Relaxed structures: ZrN

In ZrN, one N atom in 16 was replaced by B or C. All runs used one cell of 32 atoms, in which the atoms and the lattice relaxed.

ZrN (Fm-3m), relaxed in rVV10 (our DFT code):
{"group": "Fm-3m", "cell": {"a": 4.628}, "sites": [["N", "4a", 0, 0, 0], ["Zr", "4b", 0, 0, 0.5]]}

B substituting for N in ZrN (Fm-3m), 1 in 16, relaxed in r2SCAN (our DFT code):
{"group": "Im-3m", "cell": {"a": 9.21}, "sites": [["B", "2a", 0, 0, 0], ["N", "6b", 0, 0, 0.5], ["N", "24h", 0, 0.2519, 0.2519], ["Zr", "8c", 0.25, 0.25, 0.25], ["Zr", "12d", 0, 0.25, 0.5], ["Zr", "12e", 0, 0, 0.2499]]}

B substituting for N in ZrN (Fm-3m), 1 in 16, relaxed in PBEsol (VASP):
{"group": "Im-3m", "cell": {"a": 9.145}, "sites": [["B", "2a", 0, 0, 0], ["N", "6b", 0, 0, 0.5], ["N", "24h", 0, 0.2516, 0.2516], ["Zr", "8c", 0.25, 0.25, 0.25], ["Zr", "12d", 0, 0.25, 0.5], ["Zr", "12e", 0, 0, 0.2511]]}

B substituting for N in ZrN (Fm-3m), 1 in 16, relaxed in rVV10 (our DFT code):
{"group": "Im-3m", "cell": {"a": 9.291}, "sites": [["B", "2a", 0, 0, 0], ["N", "6b", 0, 0, 0.5], ["N", "24h", 0, 0.2518, 0.2518], ["Zr", "8c", 0.25, 0.25, 0.25], ["Zr", "12d", 0, 0.25, 0.5], ["Zr", "12e", 0, 0, 0.2497]]}

B substituting for N in ZrN (Fm-3m), 1 in 16, relaxed in r2SCAN+rVV10 (our DFT code):
{"group": "Im-3m", "cell": {"a": 9.192}, "sites": [["B", "2a", 0, 0, 0], ["N", "6b", 0, 0, 0.5], ["N", "24h", 0, 0.2519, 0.2519], ["Zr", "8c", 0.25, 0.25, 0.25], ["Zr", "12d", 0, 0.25, 0.5], ["Zr", "12e", 0, 0, 0.25]]}

C substituting for N in ZrN (Fm-3m), 1 in 16, relaxed in rVV10 (our DFT code):
{"group": "Im-3m", "cell": {"a": 9.27}, "sites": [["C", "2a", 0, 0, 0], ["N", "6b", 0, 0, 0.5], ["N", "24h", 0, 0.2506, 0.2506], ["Zr", "8c", 0.25, 0.25, 0.25], ["Zr", "12d", 0, 0.25, 0.5], ["Zr", "12e", 0, 0, 0.2481]]}

C substituting for N in ZrN (Fm-3m), 1 in 16, relaxed in r2SCAN+rVV10 (our DFT code):
{"group": "Im-3m", "cell": {"a": 9.17}, "sites": [["C", "2a", 0, 0, 0], ["N", "6b", 0, 0, 0.5], ["N", "24h", 0, 0.2507, 0.2507], ["Zr", "8c", 0.25, 0.25, 0.25], ["Zr", "12d", 0, 0.25, 0.5], ["Zr", "12e", 0, 0, 0.2484]]}
